Ca3MgRh4N4 (I4/mmm)

Ca3MgRh4N4 was derived from CaRhN (P4/mmm) by replacing 25% of the Ca by Mg in an ordered pattern.

Structure relaxed by r2SCAN in a DFT program. Relaxed separately: the hybrid HSE06, PBEsol and the machine-learned potential SevenNet-l3i5.

Computing times, on virtual CPUs of a shared AMD EPYC server
Method | k-points | One run
r2SCAN | 6×6×6 | 58 s on 1 CPU
PBEsol | 6×6×6 | 32 s on 1 CPU
r2SCAN+D3(BJ)-ATM | 6×6×6 | 30 s on 1 CPU
HSE06 | 6×6×6 | 44 s on 8 CPUs
HSEsol | 6×6×6 | 42 s on 8 CPUs
SevenNet-l3i5 | n/a | under 1 s on 1 CPU
One run is the wall time to compute the 12-atom cell from scratch, at fixed geometry with those k-points, plus any analysis of its bands, orbitals and charges, which differs between methods.

HSE06 tends to make a metal's bands too wide and its moments too large, so a GGA is often nearer to measurement. The density of states is a broadened average over interpolated bands, and can be 20% or more from the value at the Fermi level itself.

Formation energy (eV/atom): r2SCAN gives −0.591, HSE06 gives −0.497, PBEsol gives −0.556, SevenNet-l3i5 gives −0.482
Volume per atom (Å³): r2SCAN gives 15.12, HSE06 gives 15.32, PBEsol gives 14.78, SevenNet-l3i5 gives 15.18
Bulk modulus (GPa): HSE06 gives 116, SevenNet-l3i5 gives 95
Density of states within 0.4 eV of E_F (states/eV per atom): r2SCAN gives 0.46, HSE06 gives 0.32, PBEsol gives 0.48
Shear modulus (GPa): HSE06 gives 55, SevenNet-l3i5 gives 40

It has no band gap in r2SCAN, and the states at the Fermi level are mainly Rh d and N p. It has none in HSE06 or HSEsol either.

At 0 K, r2SCAN finds no imaginary vibration at the zone centre, though PBEsol finds almost no stiffness against one strain. Its r2SCAN energy of mixing from CaRhN and MgRhN in the P4/mmm structure is +44 meV/atom.

Tetragonal, I4/mmm (No. 139), with a = 6.942 Å, c = 7.528 Å
N 8h (0.240, 0.240, 0)
Mg 2a (0, 0, 0)
Ca 2b (0, 0, 1/2), 4c (0, 1/2, 0)
Rh 8f (1/4, 1/4, 1/4)